Relaxed structures: ZrSe2

The crystal structure of ZrSe2 was changed from P21/c to P42/nmc, I41/amd or Pca21. The composition was held, and the atoms and the lattice relaxed within each structure's symmetry.

ZrSe2 (P42/nmc), unstable to distortion according to a learned potential, relaxed in r2SCAN (VASP):
{"group": "P4_2/nmc", "origin": 2, "cell": {"a": 4.636, "c": 6.737}, "sites": [["Se", "4d", 0.25, 0.25, 0.0503], ["Zr", "2b", 0.25, 0.75, 0.75]]}

ZrSe2 (I41/amd), relaxed in r2SCAN (VASP):
{"group": "I4_1/amd", "origin": 2, "cell": {"a": 5.337, "c": 11.367}, "sites": [["Se", "8e", 0, 0.25, 0.1096], ["Zr", "4a", 0, 0.25, 0.875]]}

ZrSe2 (I41/amd), relaxed in PBEsol (VASP):
{"group": "I4_1/amd", "origin": 2, "cell": {"a": 5.294, "c": 10.903}, "sites": [["Se", "8e", 0, 0.25, 0.1185], ["Zr", "4a", 0, 0.25, 0.875]]}

ZrSe2 (I41/amd), relaxed in LDA (CP2K):
{"group": "I4_1/amd", "origin": 2, "cell": {"a": 5.252, "c": 10.747}, "sites": [["Se", "8e", 0, 0.25, 0.1296], ["Zr", "4b", 0, 0.25, 0.375]]}
